Crystal record: ZrPtCuIn (P42/mmc)

This crystal was derived from TiPdCuIn (F-43m) by replacing Ti by Zr, then rearranging the Cu and Pd atoms into a pattern of space group P42/mmc, then replacing Pd by Pt.

How was it computed?
The geometry is from r2SCAN (VASP, 500 eV cutoff) under symmetry constraints. Values from PBEsol (Quantum ESPRESSO) and the machine-learned potential MACE-MPA-0 follow a separate relaxation.

Computing times, on virtual CPUs of a shared Intel Xeon server
Method | k-points | One run
r2SCAN (VASP) | 9×9×6 | not given
r2SCAN (GPAW) | 9×9×6 | 3.5 min on 8 CPUs
PBEsol (Quantum ESPRESSO) | 9×9×6 | not given
MACE-MPA-0 | n/a | under 1 s on 1 CPU
One run is the wall time to compute the 8-atom cell from scratch, at fixed geometry with those k-points, plus any analysis of its bands, orbitals and charges, which differs between methods.

A machine-learned potential finds that this structure, once disturbed, distorts and gains at least 14 meV per atom. The density of states is a broadened average over interpolated bands, and can be 20% or more from the value at the Fermi level itself. The k-mesh alone can make changes of about 3% in the density of states, so its trend here is hardly resolved.

Where are the atoms?
The crystal is tetragonal (P42/mmc). Its primitive cell in JSON:
{"lattice_angstrom": [[0.0, 3.2126, 3.2126], [0.0, 3.2126, -3.2126], [-6.7329, 0.0, 0.0]], "species": ["Zr", "Zr", "Cu", "Cu", "Pt", "Pt", "In", "In"], "fractional": [[0.0, 0.0, 0.0], [0.5, 0.5, 0.5], [0.5, 0.0, 0.75], [0.5, 0.0, 0.25], [0.0, 0.5, 0.25], [0.0, 0.5, 0.75], [0.0, 0.0, 0.5], [0.5, 0.5, 0.0]]}

What does the calculation predict?
Property | r2SCAN | PBEsol | MACE-MPA-0
Formation energy (eV/atom) | −0.612 | −0.558 | −0.544
Volume per atom (Å³) | 17.37 | 16.95 | 17.77
Bulk modulus (GPa) | n/a | n/a | 138
Density of states within 0.4 eV of E_F (states/eV per atom) | 0.40 | 0.42 | n/a

It has no band gap in r2SCAN, and the states at the Fermi level are mainly Zr d and Pt d.

What is known of its stability?
At 0 K, MACE-MPA-0 finds it unstable, with imaginary vibration at the zone centre (down to 31i cm⁻¹).